Relaxed structures: NaLiSeO4

In NaLiSeO4, every Li atom was replaced by H, K or Rb. Each began in the structure of NaLiSeO4, and the atoms and the lattice relaxed within its symmetry.

NaHSeO4 (I-4), unstable to distortion according to a learned potential, relaxed in PBEsol (Quantum ESPRESSO):
{"group": "I-4", "cell": {"a": 4.903, "c": 6.957}, "sites": [["H", "2b", 0, 0, 0.5], ["Na", "2a", 0, 0, 0], ["O", "8g", 0.1373, 0.2474, 0.6208], ["Se", "2d", 0, 0.5, 0.75]]}

NaHSeO4 (I-4), unstable to distortion according to a learned potential, relaxed in r2SCAN (VASP):
{"group": "I-4", "cell": {"a": 4.881, "c": 6.926}, "sites": [["H", "2b", 0, 0, 0.5], ["Na", "2a", 0, 0, 0], ["O", "8g", 0.1405, 0.2483, 0.6211], ["Se", "2d", 0, 0.5, 0.75]]}
